Computed properties of La3InS6 (R3)

La3InS6 was modelled from Sc3InS6 (R3) by replacing Sc by Y, then replacing Y by La.

How was it computed?
Our DFT code relaxed the cell in r2SCAN, with our DFT code's soft PAW datasets, plane waves to 500 eV, Gaussian smearing of 0.02 eV. That geometry also served for the hybrid HSE06 (our DFT code). A copy was also relaxed with PBEsol (our DFT code).

Computing times, on virtual CPUs of a shared AMD EPYC server
Method | k-points | One run
r2SCAN (our DFT code) | 4×4×4 | 44 s on 1 CPU
PBEsol (our DFT code) | 4×4×4 | 28 s on 1 CPU
r2SCAN+D3(BJ) (our DFT code) | 4×4×4 | 40 s on 1 CPU
SCAN+rVV10 (VASP) | 4×4×4 | not given
r2SCANh (VASP) | 3×3×3 | not given
HSE06 (our DFT code) | 3×3×3 | 63 s on 1 CPU
One run is the wall time to compute the 10-atom cell from scratch, at fixed geometry with those k-points, plus any analysis of its bands, orbitals and charges, which differs between methods.

The formation energy's elemental references include the S8 molecule.

What does the calculation predict?
Property | r2SCAN | HSE06 | PBEsol
Band gap (eV) | 2.34 | 2.88 | 1.91
Formation energy (eV/atom) | −2.002 | n/a | −1.712
Volume per atom (Å³) | 27.68 | n/a | 26.71
Mean static permittivity | 18.1 | n/a | 18.9
Bulk modulus (GPa) | n/a | n/a | 60
Harmonic-mean electron mass (m_e) | 0.984 | n/a | 0.974

In r2SCAN the gap is indirect; the valence edge is mainly S p; the conduction edge is mainly La d and In s. WC in the program GPAW has no result, as it didn't converge within the allowed steps.

What is known of its stability?
At 0 K, r2SCAN finds no imaginary vibration at the zone centre.

Where are the atoms?
The crystal is trigonal (R3). Its primitive cell in POSCAR format:
La3InS6
1.0
3.5926 2.0742 6.19
-3.5926 2.0742 6.19
0 -4.1483 6.19
S La In
6 3 1
Direct
0.1068 0.6735 0.4108
0.6735 0.4108 0.1068
0.4108 0.1068 0.6735
0.1876 0.5776 0.9388
0.5776 0.9388 0.1876
0.9388 0.1876 0.5776
0.0099 0.0099 0.0099
0.7964 0.7964 0.7964
0.5112 0.5112 0.5112
0.3007 0.3007 0.3007

La has 6 S at 2.81 to 2.99 Å; In has 6 S at 2.62 to 2.71 Å.